Relaxed structures: ZnSe

In strained ZnSe, one Se atom in 18 was replaced by P, As or Sb. All runs used one cell of 36 atoms, in which the atoms and the lattice normal to the strained plane relaxed.

ZnSe (P63mc), under +2% of biaxial strain in the (0001) plane, relaxed in PBE (GPAW):
{"group": "P6_3mc", "cell": {"a": 4.131, "c": 6.565}, "sites": [["Se", "2b", "1/3", "2/3", 0.6228], ["Zn", "2b", "1/3", "2/3", 0.0022]]}

P substituting for Se in ZnSe (P63mc), under +2% of biaxial strain in the (0001) plane, 1 in 18, relaxed in PBE (GPAW):
{"group": "R3m", "cell": {"a": 12.393, "c": 19.629}, "sites": [["P", "3a", 0, 0, 0.9857], ["Se", "3a", 0, 0, 0.3188], ["Se", "3a", 0, 0, 0.6517], ["Se", "9b", 0.1107, 0.2214, 0.1521], ["Se", "9b", 0.1109, 0.5555, 0.1521], ["Se", "9b", 0.111, 0.5555, 0.4857], ["Se", "18c", 0.0007, 0.3349, 0.6517], ["Zn", "3a", 0, 0, 0.1046], ["Zn", "3a", 0, 0, 0.4455], ["Zn", "3a", 0, 0, 0.7785], ["Zn", "9b", 0.1039, 0.2079, 0.9471], ["Zn", "9b", 0.1102, 0.5551, 0.2793], ["Zn", "9b", 0.1106, 0.5553, 0.9452], ["Zn", "18c", 0.0005, 0.3337, 0.7784]]}

As substituting for Se in ZnSe (P63mc), under +2% of biaxial strain in the (0001) plane, 1 in 18, spin-polarized, relaxed in PBE (GPAW):
{"group": "R3m", "cell": {"a": 12.393, "c": 19.706}, "sites": [["As", "3a", 0, 0, 0.9858], ["Se", "3a", 0, 0, 0.319], ["Se", "3a", 0, 0, 0.652], ["Se", "9b", 0.1102, 0.5551, 0.4848], ["Se", "9b", 0.111, 0.5555, 0.8195], ["Se", "9b", 0.111, 0.5555, 0.1522], ["Se", "18c", 0.0005, 0.3334, 0.9853], ["Zn", "3a", 0, 0, 0.1086], ["Zn", "3a", 0, 0, 0.4455], ["Zn", "3a", 0, 0, 0.7785], ["Zn", "9b", 0.1078, 0.2157, 0.9454], ["Zn", "9b", 0.1105, 0.5553, 0.9455], ["Zn", "9b", 0.1107, 0.5553, 0.2789], ["Zn", "18c", 0.0002, 0.334, 0.7783]]}

Sb substituting for Se in ZnSe (P63mc), under +2% of biaxial strain in the (0001) plane, 1 in 18, spin-polarized, relaxed in PBE (GPAW):
{"group": "R3m", "cell": {"a": 12.393, "c": 19.848}, "sites": [["Sb", "3a", 0, 0, 0.9859], ["Se", "3a", 0, 0, 0.3194], ["Se", "3a", 0, 0, 0.6523], ["Se", "9b", 0.1087, 0.5544, 0.4832], ["Se", "9b", 0.1093, 0.5546, 0.8212], ["Se", "9b", 0.1111, 0.5555, 0.1524], ["Se", "18c", 0.0001, 0.3348, 0.9856], ["Zn", "3a", 0, 0, 0.1158], ["Zn", "3a", 0, 0, 0.4454], ["Zn", "3a", 0, 0, 0.7785], ["Zn", "9b", 0.1043, 0.5522, 0.6089], ["Zn", "9b", 0.1103, 0.5551, 0.9463], ["Zn", "9b", 0.111, 0.222, 0.6117], ["Zn", "18c", 0.0016, 0.3335, 0.1114]]}
